Relaxed structures: Hf3ZrNb2N6

One point defect at a time was put into Hf3ZrNb2N6: N vacancy (site 1 of 6); Nb vacancy (site 1 of 2); Hf vacancy (site 1 of 3). The perfect cell has 36 atoms. Its lattice was held, and the atoms relaxed.

A neutral N vacancy (site 1 of 6) in Hf3ZrNb2N6 (P3m1), 36-atom cell, relaxed in PBE (VASP):
{"group": "P31m", "cell": {"a": 5.531, "c": 15.556}, "sites": [["Hf", "3c", 0, 0.333, 0.4135], ["Hf", "3c", 0, 0.6582, 0.087], ["Hf", "3c", 0, 0.6671, 0.5859], ["N", "1a", 0, 0, 0.4995], ["N", "2b", "1/3", "2/3", 0.0038], ["N", "2b", "1/3", "2/3", 0.4995], ["N", "3c", 0, 0.3279, 0.1671], ["N", "3c", 0, 0.3389, 0.6657], ["N", "3c", 0, 0.6615, 0.3341], ["N", "3c", 0, 0.6724, 0.8297], ["Nb", "1a", 0, 0, 0.2561], ["Nb", "1a", 0, 0, 0.7435], ["Nb", "2b", "1/3", "2/3", 0.2483], ["Nb", "2b", "1/3", "2/3", 0.7516], ["Zr", "3c", 0, 0.3417, 0.914]]}

A neutral Nb vacancy (site 1 of 2) in Hf3ZrNb2N6 (P3m1), 36-atom cell, relaxed in PBE (VASP):
{"group": "P31m", "cell": {"a": 5.531, "c": 15.556}, "sites": [["Hf", "3c", 0, 0.3227, 0.409], ["Hf", "3c", 0, 0.666, 0.5854], ["Hf", "3c", 0, 0.6758, 0.0911], ["N", "1a", 0, 0, 0.0027], ["N", "1a", 0, 0, 0.5006], ["N", "2b", "1/3", "2/3", 0.0059], ["N", "2b", "1/3", "2/3", 0.4975], ["N", "3c", 0, 0.3329, 0.6643], ["N", "3c", 0, 0.339, 0.1667], ["N", "3c", 0, 0.6633, 0.3345], ["N", "3c", 0, 0.6674, 0.8303], ["Nb", "1a", 0, 0, 0.749], ["Nb", "2b", "1/3", "2/3", 0.2518], ["Nb", "2b", "1/3", "2/3", 0.749], ["Zr", "3c", 0, 0.3341, 0.9147]]}

A neutral Hf vacancy (site 1 of 3) in Hf3ZrNb2N6 (P3m1), 36-atom cell, relaxed in PBE (VASP):
{"group": "P31m", "cell": {"a": 5.531, "c": 15.556}, "sites": [["Hf", "1a", 0, 0, 0.5839], ["Hf", "2b", "1/3", "2/3", 0.0866], ["Hf", "2b", "1/3", "2/3", 0.5857], ["Hf", "3c", 0, 0.6609, 0.4143], ["N", "1a", 0, 0, 0.3396], ["N", "1a", 0, 0, 0.8285], ["N", "2b", "1/3", "2/3", 0.3295], ["N", "2b", "1/3", "2/3", 0.8333], ["N", "3c", 0, 0.3342, 0.4993], ["N", "3c", 0, 0.3525, 0.0001], ["N", "3c", 0, 0.6556, 0.1693], ["N", "3c", 0, 0.667, 0.6658], ["Nb", "3c", 0, 0.3039, 0.2472], ["Nb", "3c", 0, 0.3359, 0.7518], ["Zr", "3c", 0, 0.6755, 0.9158]]}
